Computed properties of Pb5SnZnTe7 (R3m)

The starting structure is that of PbTe (Fm-3m), with 1/7 of the Pb replaced by Zn and 1/7 of the Pb replaced by Sn in one ordered arrangement.

Structure relaxed by r2SCAN in the program VASP. Also run on that structure: the hybrid HSE06 (VASP). Relaxed separately: PBEsol (VASP).

Computing times, on virtual CPUs of a shared AMD EPYC server
Method | k-points | One run
r2SCAN (VASP) | 6×6×6 | 4.5 min on 16 CPUs
PBEsol (VASP) | 6×6×6 | 5 min on 6 CPUs
OFR2 (VASP) | 6×6×6 | 8.3 min on 6 CPUs
HSE06 (VASP) | 4×4×4 | 50 min on 16 CPUs
One run is the wall time to compute the 14-atom cell from scratch, at fixed geometry with those k-points, plus any analysis of its bands, orbitals and charges, which differs between methods.

A machine-learned potential finds that this structure, once disturbed, distorts and gains at least 21 meV per atom. Spin-orbit coupling is left out of the properties listed below, though the crystal holds Pb and Te. A review of the runs doubts the band gap from PBEsol (VASP), as this method may have relaxed the cell to another structure than the given one.

Method | Band gap (eV) | Formation energy (eV/atom) | Volume per atom (Å³) | Harmonic-mean electron mass (m_e)
r2SCAN | 0.43 | −0.417 | 33.57 | 0.187
HSE06 | 0.64 | n/a | n/a | n/a
PBEsol | 0.11 | −0.312 | 31.43 | n/a

In r2SCAN the gap is indirect. The tight-binding model GFN1-xTB disagrees on the volume per atom, giving 28.61 Å³.

At 0 K, the machine-learned potential MACE-MPA-0 finds a vibration that is very soft or unstable.

The crystal is trigonal (R3m). Its primitive cell in fractional coordinates:
a, b, c = 4.507, 4.507, 26.842 Å; α, β, γ = 90°, 94.82°, 120°
Zn 0.4354 0.2177 0.6531
Sn 0.0092 0.5046 0.5138
Te 0.9937 0.9968 0.9905
Te 0.5616 0.2808 0.8424
Te 0.127 0.5635 0.6905
Te 0.7164 0.8582 0.5746
Te 0.2904 0.1452 0.4356
Te 0.8581 0.429 0.2871
Te 0.4258 0.7129 0.1388
Pb 0.2842 0.6421 0.9263
Pb 0.8522 0.9261 0.7783
Pb 0.5809 0.7904 0.3713
Pb 0.1487 0.0743 0.223
Pb 0.7164 0.3582 0.0746